Relaxed structures: TiSi2

Films of TiSi2 with (001) faces were cut to different thicknesses. Each has the bulk's composition, and bare surfaces. The in-plane lattice was held at the bulk's, and all atoms relaxed.

The (001) surface of TiSi2 (Fddd), 4.3 Å film, relaxed in PBE (VASP):
6
Lattice="4.7812 -0.0005 0 -2.3652 4.1552 0 0 0 15.1421" pbc="T T F"
Si 0.008 1.568 6.46
Si 2.408 2.587 6.46
Ti 2.391 0 6.677
Ti 0 0 8.465
Si 2.399 1.568 8.682
Si 0.017 2.587 8.682

The (001) surface of TiSi2 (Fddd), 4.3 Å film, relaxed in LDA (CP2K):
6
Lattice="4.71 -0.0009 0 -2.3303 4.0931 0 0 0 15.1421" pbc="T T F"
Si 0.008 1.533 6.474
Si 2.372 2.56 6.474
Ti 2.355 0 6.682
Ti 0 0 8.46
Si 2.363 1.532 8.668
Si 0.017 2.56 8.668

The (001) surface of TiSi2 (Fddd), 6.4 Å film, relaxed in PBE (VASP):
9
Lattice="4.7812 -0.0005 0 -2.3652 4.1552 0 0 0 17.2841" pbc="T T F"
Ti 2.391 0 6.483
Si -0.02 1.449 6.485
Si 2.436 2.705 6.485
Ti 0 0 8.642
Si 2.358 1.408 8.642
Si 0.058 2.746 8.642
Si 1.27 0.7 10.799
Ti -1.183 2.078 10.801
Si 1.146 3.455 10.799

The (001) surface of TiSi2 (Fddd), 6.4 Å film, relaxed in LDA (CP2K):
9
Lattice="4.71 -0.0009 0 -2.3303 4.0931 0 0 0 17.2841" pbc="T T F"
Ti 2.355 0 6.51
Si -0.017 1.418 6.515
Si 2.397 2.674 6.515
Ti 0 0 8.642
Si 2.329 1.384 8.642
Si 0.051 2.709 8.642
Si 1.241 0.686 10.769
Ti -1.165 2.047 10.774
Si 1.139 3.406 10.769

The (001) surface of TiSi2 (Fddd), 8.6 Å film, relaxed in PBE (VASP):
12
Lattice="4.7812 -0.0005 0 -2.3652 4.1552 0 0 0 19.4262" pbc="T T F"
Ti 2.391 0 6.52
Si -0.016 1.504 6.5
Si 2.432 2.651 6.5
Ti 0 0 8.589
Si 2.377 1.416 8.648
Si 0.039 2.739 8.648
Si 1.221 0.661 10.778
Ti -1.183 2.078 10.837
Si 1.195 3.493 10.778
Si 3.615 0.573 12.926
Ti 1.208 2.077 12.906
Si -1.199 3.581 12.926

The (001) surface of TiSi2 (Fddd), 8.6 Å film, relaxed in LDA (CP2K):
12
Lattice="4.71 -0.0009 0 -2.3303 4.0931 0 0 0 19.4262" pbc="T T F"
Si -0.014 1.467 6.548
Si 2.393 2.625 6.548
Ti 2.355 0 6.555
Ti 0 0 8.61
Si 2.345 1.39 8.665
Si 0.035 2.702 8.665
Si 1.2 0.655 10.762
Ti -1.165 2.047 10.816
Si 1.179 3.437 10.762
Si 3.559 0.578 12.879
Ti 1.19 2.046 12.871
Si -1.179 3.514 12.879

The (001) surface of TiSi2 (Fddd), 10.7 Å film, relaxed in PBE (VASP):
15
Lattice="4.7812 -0.0005 0 -2.3652 4.1552 0 0 0 21.5682" pbc="T T F"
Ti 2.391 0 6.514
Si -0.014 1.494 6.505
Si 2.43 2.661 6.505
Ti 0 0 8.613
Si 2.378 1.395 8.65
Si 0.038 2.76 8.65
Si 1.23 0.674 10.784
Ti -1.183 2.078 10.784
Si 1.186 3.48 10.784
Si 3.609 0.679 12.918
Si -1.193 3.476 12.918
Ti 1.208 2.077 12.955
Ti 2.391 0 15.054
Si -0.097 1.35 15.063
Si 2.513 2.804 15.063

The (001) surface of TiSi2 (Fddd), 10.7 Å film, relaxed in LDA (CP2K):
15
Lattice="4.71 -0.0009 0 -2.3303 4.0931 0 0 0 21.5682" pbc="T T F"
Ti 2.355 0 6.572
Si -0.011 1.462 6.572
Si 2.391 2.63 6.572
Ti 0 0 8.648
Si 2.347 1.369 8.685
Si 0.032 2.723 8.685
Si 1.204 0.669 10.784
Ti -1.165 2.047 10.784
Si 1.176 3.423 10.784
Si 3.549 0.67 12.883
Ti 1.19 2.046 12.921
Si -1.17 3.422 12.883
Ti 2.355 0 14.996
Si -0.086 1.333 14.996
Si 2.466 2.76 14.996
